Relaxed structures: HfSSe

A uniaxial stress strained a sheet of HfSSe along a shortest lattice vector. Positive strain is tensile. The atoms and the rest of the lattice relaxed, so that the only stress is the imposed one.

A sheet of HfSSe, -1.6% uniaxial strain along a shortest lattice vector, relaxed in LDA (GPAW):
6
Lattice="0 -6.2732 0 3.5612 0 0 0 0 16.2727" pbc="T T F"
Se 1.781 -5.197 6.533
S 0 -2.08 6.715
Hf 1.781 -3.099 8.125
Hf 0 -0.013 8.148
S 1.781 -1.032 9.558
Se 0 -4.187 9.739

A sheet of HfSSe, -0.8% uniaxial strain along a shortest lattice vector, relaxed in LDA (GPAW):
6
Lattice="0 -6.264 0 3.5901 0 0 0 0 16.2727" pbc="T T F"
Se 1.795 -5.194 6.538
S 0 -2.083 6.721
Hf 1.795 -3.094 8.126
Hf 0 -0.013 8.147
S 1.795 -1.024 9.552
Se 0 -4.177 9.735

A sheet of HfSSe, +0.8% uniaxial strain along a shortest lattice vector, relaxed in LDA (GPAW):
6
Lattice="0 -6.2449 0 3.648 0 0 0 0 16.2727" pbc="T T F"
Se 1.824 -5.186 6.547
S 0 -2.088 6.734
Hf 1.824 -3.084 8.127
Hf 0 -0.013 8.145
S 1.824 -1.009 9.539
Se 0 -4.156 9.726

A sheet of HfSSe, +1.6% uniaxial strain along a shortest lattice vector, relaxed in LDA (GPAW):
6
Lattice="0 -6.2352 0 3.677 0 0 0 0 16.2727" pbc="T T F"
Se 1.838 -5.183 6.552
S 0 -2.091 6.74
Hf 1.838 -3.079 8.128
Hf 0 -0.014 8.145
S 1.838 -1.002 9.533
Se 0 -4.145 9.721

A sheet of HfSSe, +1.6% uniaxial strain along a shortest lattice vector, other dimensions held, relaxed in LDA (GPAW):
6
Lattice="0 -6.2539 0 3.677 0 0 0 0 16.2727" pbc="T T F"
Se 1.838 -5.196 6.555
S 0 -2.095 6.742
Hf 1.838 -3.088 8.128
Hf 0 -0.014 8.145
S 1.838 -1.007 9.531
Se 0 -4.16 9.718
